Relaxed structures: MgSO4

Shear strain was applied to MgSO4 between [010] and [100]. The strain is the decrease of the right angle between them, in hundredths of a radian. Only the atoms relaxed in the strained cells.

MgSO4 (Cmcm), +1.8% shear strain between [010] and [100], relaxed in PBE (VASP):
{"group": "P2_1/m", "cell": {"a": 4.738, "b": 6.599, "c": 4.817, "beta": 113.83}, "sites": [["Mg", "2a", 0, 0, 0], ["O", "2e", 0.2253, 0.25, 0.3094], ["O", "2e", 0.3032, 0.75, 0.2225], ["O", "4f", 0.2465, 0.0649, 0.7525], ["S", "2e", 0.348, 0.25, 0.6518]]}

MgSO4 (Cmcm), +3.6% shear strain between [010] and [100], relaxed in PBE (VASP):
{"group": "P2_1/m", "cell": {"a": 4.699, "b": 6.599, "c": 4.856, "beta": 113.84}, "sites": [["Mg", "2a", 0, 0, 0], ["O", "2e", 0.2266, 0.25, 0.3125], ["O", "2e", 0.3002, 0.75, 0.221], ["O", "4f", 0.246, 0.0648, 0.752], ["S", "2e", 0.3479, 0.25, 0.6518]]}

MgSO4 (Cmcm), +5.4% shear strain between [010] and [100], relaxed in PBE (VASP):
{"group": "P2_1/m", "cell": {"a": 4.659, "b": 6.599, "c": 4.895, "beta": 113.86}, "sites": [["Mg", "2a", 0, 0, 0], ["O", "2e", 0.2279, 0.25, 0.3156], ["O", "2e", 0.297, 0.75, 0.2195], ["O", "4f", 0.2455, 0.0648, 0.7515], ["S", "2e", 0.3478, 0.25, 0.6517]]}
